Computed properties of KAsH4 (C2)

This crystal was modelled from RbAsF4 (P1) by replacing F by H, then replacing Rb by K.

How was it computed?
The geometry is from PBEsol (our DFT code, 420 eV cutoff) under symmetry constraints. Single-point runs followed with the hybrid HSE06 (our DFT code) and the hybrid DD-r2SCANH (our DFT code).

Computing times, on virtual CPUs of a shared AMD EPYC server
Method | k-points | One run
PBEsol (our DFT code) | 7×7×7 | 42 s on 1 CPU
HSE06 (our DFT code) | 4×4×4 | 41 s on 1 CPU
DD-r2SCANH (our DFT code) | 4×4×4 | 52 s on 1 CPU
RPA@r2SCAN (VASP) | n/a | not given
One run is the wall time to compute the 6-atom cell from scratch, at fixed geometry with those k-points, plus any analysis of its bands, orbitals and charges, which differs between methods. One run of DD-r2SCANH (our DFT code) leaves out the run for its permittivity. Semilocal runs correct the energies, forces and stresses of HSE06 (our DFT code) for a coarse k-mesh, and a single run's time leaves them out. The RPA's time for a cell covers about twenty starts of its program, on the primitive cell and several k-meshes, which count as one run.

The cell's proportions changed by 40% as it relaxed. DD-r2SCANH is a dielectric-dependent global hybrid on r2SCAN, whose share of exact exchange is 1/ε∞. By the cell's electronic permittivity in r2SCAN, 1/ε∞ is 26.0%. The HSE06 k-mesh is coarse, which can put its gap about 0.05 eV off.

Where are the atoms?
data_KAsH4
_symmetry_space_group_name_H-M 'C2'
_symmetry_Int_Tables_number 5
_cell_length_a 6.922
_cell_length_b 4.549
_cell_length_c 5.501
_cell_angle_alpha 90
_cell_angle_beta 91.1
_cell_angle_gamma 90
loop_
_atom_site_label
_atom_site_fract_x
_atom_site_fract_y
_atom_site_fract_z
H1 0.1403 0.4665 0.2859
H2 0.358 0.7896 0.1004
As1 0 0.5164 0
K1 0 0.9659 0.5

What does the calculation predict?
Property | Method and value
Band gap (eV) | PBEsol gives 1.80, HSE06 gives 2.84, DD-r2SCANH gives 3.79
Formation energy (eV/atom) | PBEsol gives 0.016
Volume per atom (Å³) | PBEsol gives 14.43
Bulk modulus (GPa) | PBEsol gives 12
Harmonic-mean electron mass (m_e) | PBEsol gives 0.520, HSE06 gives 0.546
Harmonic-mean hole mass (m_e) | PBEsol gives 0.41, HSE06 gives 0.45

In PBEsol the gap is indirect; the valence edge is mainly H s; the conduction edge is mainly H s, K s and As p. PBEsol in the program VASP has no result, as its relaxation didn't settle in 14 steps. VdW-DF3-opt1 in the program Quantum ESPRESSO has no result, as its relaxation didn't settle in 14 steps. The cohesive energies that follow leave out zero-point motion and spin-orbit coupling. Auxiliary-field quantum Monte Carlo (AFQMC, in our DFT code with VASP) gives a cohesive energy of 2.17 ± 0.05 eV/atom at the PBEsol geometry, while PBEsol gives 2.24, r2SCAN gives 2.17, Hartree-Fock gives 1.29 and the RPA on Hartree-Fock's orbitals gives 1.95.

What is known of its stability?
At 0 K, PBEsol finds no imaginary vibration at the zone centre. The RPA's numerical error is about 5 meV per atom in a crystal with a clear gap and 15 in one without, or at times three times that, so it doesn't resolve smaller differences. In RPA@r2SCAN (VASP), at the PBEsol geometry and so with some strain energy, this crystal's formation energy from the elements is 0.041 eV/atom.